Relaxed structures: InGaPSb

In InGaPSb, every Ga atom was replaced by B or Al. Each began in the structure of InGaPSb, and the atoms and the lattice relaxed within its symmetry.

InGaPSb (Pmm2), relaxed in LDA (VASP):
{"group": "Pmm2", "cell": {"a": 4.17, "b": 4.2, "c": 11.923}, "sites": [["Ga", "1a", 0, 0, 0.4913], ["Ga", "1d", 0.5, 0.5, 0.2847], ["In", "1a", 0, 0, 0.0083], ["In", "1d", 0.5, 0.5, 0.7139], ["P", "1b", 0, 0.5, 0.3892], ["P", "1c", 0.5, 0, 0.5936], ["Sb", "1b", 0, 0.5, 0.8623], ["Sb", "1c", 0.5, 0, 0.1567]]}

InGaPSb (Pmm2), relaxed in SG4 (VASP):
{"group": "Pmm2", "cell": {"a": 4.196, "b": 4.23, "c": 11.997}, "sites": [["Ga", "1a", 0, 0, 0.491], ["Ga", "1d", 0.5, 0.5, 0.2858], ["In", "1a", 0, 0, 0.0084], ["In", "1d", 0.5, 0.5, 0.7128], ["P", "1b", 0, 0.5, 0.3897], ["P", "1c", 0.5, 0, 0.5927], ["Sb", "1b", 0, 0.5, 0.862], ["Sb", "1c", 0.5, 0, 0.1575]]}

InBPSb (Pmm2), unstable to distortion according to a learned potential, relaxed in r2SCAN (our DFT code):
{"group": "Pmm2", "cell": {"a": 3.255, "b": 3.514, "c": 15.057}, "sites": [["B", "1a", 0, 0, 0.4712], ["B", "1d", 0.5, 0.5, 0.325], ["In", "1a", 0, 0, 0.0503], ["In", "1d", 0.5, 0.5, 0.6625], ["P", "1b", 0, 0.5, 0.3962], ["P", "1c", 0.5, 0, 0.543], ["Sb", "1b", 0, 0.5, 0.8213], ["Sb", "1c", 0.5, 0, 0.2304]]}

InBPSb (Pmm2), unstable to distortion according to a learned potential, relaxed in PBEsol (our DFT code):
{"group": "Pmm2", "cell": {"a": 3.217, "b": 3.443, "c": 14.81}, "sites": [["B", "1a", 0, 0, 0.4702], ["B", "1d", 0.5, 0.5, 0.322], ["In", "1a", 0, 0, 0.0398], ["In", "1d", 0.5, 0.5, 0.67], ["P", "1b", 0, 0.5, 0.3943], ["P", "1c", 0.5, 0, 0.5433], ["Sb", "1b", 0, 0.5, 0.8357], ["Sb", "1c", 0.5, 0, 0.2246]]}

InBPSb (Pmm2), unstable to distortion according to a learned potential, relaxed in LDA (VASP):
{"group": "Pmm2", "cell": {"a": 3.199, "b": 3.422, "c": 14.686}, "sites": [["B", "1a", 0, 0, 0.4703], ["B", "1d", 0.5, 0.5, 0.3215], ["In", "1a", 0, 0, 0.0399], ["In", "1d", 0.5, 0.5, 0.6706], ["P", "1b", 0, 0.5, 0.394], ["P", "1c", 0.5, 0, 0.5437], ["Sb", "1b", 0, 0.5, 0.8367], ["Sb", "1c", 0.5, 0, 0.2233]]}

InBPSb (Pmm2), unstable to distortion according to a learned potential, relaxed in SG4 (VASP):
{"group": "Pmm2", "cell": {"a": 3.201, "b": 3.421, "c": 14.767}, "sites": [["B", "1a", 0, 0, 0.4699], ["B", "1d", 0.5, 0.5, 0.322], ["In", "1a", 0, 0, 0.0381], ["In", "1d", 0.5, 0.5, 0.6708], ["P", "1b", 0, 0.5, 0.3941], ["P", "1c", 0.5, 0, 0.5431], ["Sb", "1b", 0, 0.5, 0.8383], ["Sb", "1c", 0.5, 0, 0.2237]]}

InBPSb (Pmm2), unstable to distortion according to a learned potential, relaxed in HSE06 (our DFT code):
{"group": "Pmm2", "cell": {"a": 3.25, "b": 3.508, "c": 15.014}, "sites": [["B", "1a", 0, 0, 0.4708], ["B", "1d", 0.5, 0.5, 0.325], ["In", "1a", 0, 0, 0.0509], ["In", "1d", 0.5, 0.5, 0.6621], ["P", "1b", 0, 0.5, 0.3963], ["P", "1c", 0.5, 0, 0.5429], ["Sb", "1b", 0, 0.5, 0.8211], ["Sb", "1c", 0.5, 0, 0.231]]}
